Relaxed structures: MoSiC2

In MoSiC2, one C atom in 16 (next to 3 Mo and 1 Si) was replaced by N, P or As. All runs used one cell of 32 atoms, in which the atoms and the lattice relaxed.

MoSiC2 (P63mc), relaxed in r2SCAN (VASP):
{"group": "P6_3mc", "cell": {"a": 3.108, "c": 11.129}, "sites": [["C", "2a", 0, 0, 0.0102], ["C", "2b", "1/3", "2/3", 0.7347], ["Mo", "2a", 0, 0, 0.3191], ["Si", "2b", "1/3", "2/3", 0.56]]}

N substituting for C (next to 3 Mo and 1 Si) in MoSiC2 (P63mc), 1 in 16, relaxed in r2SCAN (VASP):
{"group": "P3m1", "cell": {"a": 6.193, "c": 11.137}, "sites": [["C", "1b", "1/3", "2/3", 0.2654], ["C", "1c", "2/3", "1/3", 0.4902], ["C", "1c", "2/3", "1/3", 0.988], ["C", "3d", 0.001, 0.5005, 0.7642], ["C", "3d", 0.1665, 0.333, 0.9891], ["C", "3d", 0.1666, 0.3333, 0.4899], ["C", "3d", 0.3342, 0.1671, 0.2656], ["Mo", "1c", "2/3", "1/3", 0.1784], ["Mo", "1c", "2/3", "1/3", 0.6806], ["Mo", "3d", 0.1631, 0.3263, 0.6805], ["Mo", "3d", 0.1664, 0.3328, 0.1805], ["N", "1a", 0, 0, 0.7769], ["Si", "1a", 0, 0, 0.9401], ["Si", "1b", "1/3", "2/3", 0.4414], ["Si", "3d", 0.001, 0.5005, 0.9395], ["Si", "3d", 0.333, 0.1665, 0.4398]]}

N substituting for C (next to 3 Mo and 1 Si) in MoSiC2 (P63mc), 1 in 16, relaxed in PBE (VASP):
{"group": "P3m1", "cell": {"a": 6.206, "c": 11.199}, "sites": [["C", "1b", "1/3", "2/3", 0.2654], ["C", "1c", "2/3", "1/3", 0.491], ["C", "1c", "2/3", "1/3", 0.9887], ["C", "3d", 0.0017, 0.5008, 0.7643], ["C", "3d", 0.1665, 0.333, 0.9896], ["C", "3d", 0.1666, 0.3333, 0.4906], ["C", "3d", 0.3343, 0.1671, 0.2658], ["Mo", "1c", "2/3", "1/3", 0.1779], ["Mo", "1c", "2/3", "1/3", 0.6802], ["Mo", "3d", 0.1631, 0.3262, 0.6798], ["Mo", "3d", 0.1663, 0.3326, 0.1798], ["N", "1a", 0, 0, 0.7761], ["Si", "1a", 0, 0, 0.9402], ["Si", "1b", "1/3", "2/3", 0.4413], ["Si", "3d", 0.0009, 0.5004, 0.9393], ["Si", "3d", 0.333, 0.1665, 0.4399]]}

P substituting for C (next to 3 Mo and 1 Si) in MoSiC2 (P63mc), 1 in 16, relaxed in r2SCAN (VASP):
{"group": "P3m1", "cell": {"a": 6.261, "c": 11.272}, "sites": [["C", "1b", "1/3", "2/3", 0.2559], ["C", "1c", "2/3", "1/3", 0.4953], ["C", "1c", "2/3", "1/3", 0.9943], ["C", "3d", 0.1669, 0.3339, 0.4798], ["C", "3d", 0.1715, 0.3429, 0.9954], ["C", "3d", 0.3468, 0.1734, 0.2673], ["C", "3d", 0.5043, 0.0086, 0.7702], ["Mo", "1c", "2/3", "1/3", 0.1832], ["Mo", "1c", "2/3", "1/3", 0.6928], ["Mo", "3d", 0.1575, 0.3149, 0.1821], ["Mo", "3d", 0.1936, 0.3871, 0.6655], ["P", "1a", 0, 0, 0.7621], ["Si", "1a", 0, 0, 0.9747], ["Si", "1b", "1/3", "2/3", 0.43], ["Si", "3d", 0.3386, 0.1693, 0.4394], ["Si", "3d", 0.5013, 0.0027, 0.9402]]}

P substituting for C (next to 3 Mo and 1 Si) in MoSiC2 (P63mc), 1 in 16, relaxed in PBE (VASP):
{"group": "P3m1", "cell": {"a": 6.268, "c": 11.337}, "sites": [["C", "1b", "1/3", "2/3", 0.2575], ["C", "1c", "2/3", "1/3", 0.4945], ["C", "1c", "2/3", "1/3", 0.9943], ["C", "3d", 0.1667, 0.3335, 0.4808], ["C", "3d", 0.1719, 0.3438, 0.9958], ["C", "3d", 0.3459, 0.173, 0.2669], ["C", "3d", 0.5046, 0.0091, 0.7694], ["Mo", "1c", "2/3", "1/3", 0.1818], ["Mo", "1c", "2/3", "1/3", 0.6891], ["Mo", "3d", 0.1587, 0.3174, 0.1815], ["Mo", "3d", 0.1916, 0.3832, 0.6658], ["P", "1a", 0, 0, 0.7654], ["Si", "1a", 0, 0, 0.977], ["Si", "1b", "1/3", "2/3", 0.4315], ["Si", "3d", 0.3382, 0.1691, 0.4392], ["Si", "3d", 0.5016, 0.0031, 0.9396]]}

As substituting for C (next to 3 Mo and 1 Si) in MoSiC2 (P63mc), 1 in 16, relaxed in r2SCAN (VASP):
{"group": "P3m1", "cell": {"a": 6.277, "c": 11.3}, "sites": [["As", "1a", 0, 0, 0.7671], ["C", "1b", "1/3", "2/3", 0.2554], ["C", "1c", "2/3", "1/3", 0.495], ["C", "1c", "2/3", "1/3", 0.9939], ["C", "3d", 0.1671, 0.3341, 0.4784], ["C", "3d", 0.1727, 0.3454, 0.9959], ["C", "3d", 0.348, 0.174, 0.2671], ["C", "3d", 0.5043, 0.0086, 0.7695], ["Mo", "1c", "2/3", "1/3", 0.183], ["Mo", "1c", "2/3", "1/3", 0.6924], ["Mo", "3d", 0.1566, 0.3133, 0.1823], ["Mo", "3d", 0.1965, 0.3929, 0.6631], ["Si", "1a", 0, 0, 0.9903], ["Si", "1b", "1/3", "2/3", 0.4272], ["Si", "3d", 0.3389, 0.1695, 0.4387], ["Si", "3d", 0.5014, 0.0028, 0.9395]]}

As substituting for C (next to 3 Mo and 1 Si) in MoSiC2 (P63mc), 1 in 16, relaxed in PBE (VASP):
{"group": "P3m1", "cell": {"a": 6.283, "c": 11.372}, "sites": [["As", "1a", 0, 0, 0.7703], ["C", "1b", "1/3", "2/3", 0.2571], ["C", "1c", "2/3", "1/3", 0.4946], ["C", "1c", "2/3", "1/3", 0.9939], ["C", "3d", 0.1668, 0.3336, 0.4792], ["C", "3d", 0.173, 0.346, 0.996], ["C", "3d", 0.3472, 0.1736, 0.2668], ["C", "3d", 0.5045, 0.009, 0.7687], ["Mo", "1c", "2/3", "1/3", 0.1819], ["Mo", "1c", "2/3", "1/3", 0.6895], ["Mo", "3d", 0.158, 0.3161, 0.1817], ["Mo", "3d", 0.1951, 0.3901, 0.6629], ["Si", "1a", 0, 0, 0.9932], ["Si", "1b", "1/3", "2/3", 0.4289], ["Si", "3d", 0.3387, 0.1694, 0.4386], ["Si", "3d", 0.5017, 0.0034, 0.9389]]}
